Computed properties of SnZrICl5 (P1)

This crystal was derived from SnZrBr6 (R-3) by replacing Br by Cl, then replacing 16.7% of the Cl by I in an ordered pattern.

PBEsol: plane-wave DFT (our DFT code), gave the structure
HSE06: hybrid DFT (our DFT code), relaxed for itself
PET-OMAD-S: machine-learned potential, relaxed for itself

Computing times, on virtual CPUs of a shared AMD EPYC server
Method | k-points | One run
PBEsol (our DFT code) | 5×5×5 | 1.7 min on 1 CPU
r2SCAN (our DFT code) | 5×5×5 | 71 s on 1 CPU
rMGGAC (VASP) | 5×5×5 | not given
HSE06 (our DFT code) | 3×3×3 | 80 s on 1 CPU
PET-OMAD-S | n/a | under 1 s on 1 CPU
One run is the wall time to compute the 8-atom cell from scratch, at fixed geometry with those k-points, plus any analysis of its bands, orbitals and charges, which differs between methods. Semilocal runs correct the energies, forces and stresses of HSE06 (our DFT code) for a coarse k-mesh, and a single run's time leaves them out.

Spin-orbit coupling is left out of the properties listed below, though the crystal holds I. The formation energy's elemental references include the I2 molecule. The HSE06 k-mesh is coarse, which can put its gap about 0.05 eV off. A review of the runs doubts the band gap and volume per atom from r2SCAN (our DFT code) and HSE06 (our DFT code), as this method may have relaxed the cell to another structure than the given one.

The crystal is triclinic, P1 (No. 1), with a = 6.556 Å, b = 6.694 Å, c = 7.123 Å, α = 117.1°, β = 90.0°, γ = 116.8°. Its sites are I (0.569, 0.526, 0.759); Cl (0.383, 0.426, 0.219), (0.207, 0.823, 0.745), (0.782, 0.171, 0.241), (0.929, 0.171, 0.782), (0.085, 0.852, 0.235); Zr (0.026, 0.023, 0.014); Sn (0.519, 0.009, 0.504).

At 0 K, PBEsol finds no imaginary vibration at the zone centre. Its PBEsol energy of mixing from SnZrCl6 and SnZrI6 in the R-3 structure is +5 meV/atom.

Band gap (eV): PBEsol gives 1.99, HSE06 gives 3.32
Formation energy (eV/atom): PBEsol gives −1.452, HSE06 gives −1.494, PET-OMAD-S gives −1.425
Volume per atom (Å³): PBEsol gives 30.01, HSE06 gives 32.87, PET-OMAD-S gives 29.99
Mean static permittivity: PBEsol gives 28.3

In PBEsol the gap is indirect; the valence edge is mainly Cl p and I p; the conduction edge is mainly Zr d and Sn p. r2SCAN in our DFT code disagrees on the mean static permittivity, giving 14.6. The hybrid CAM-B3LYP in our DFT code has no result, as its relaxation didn't settle in 14 steps.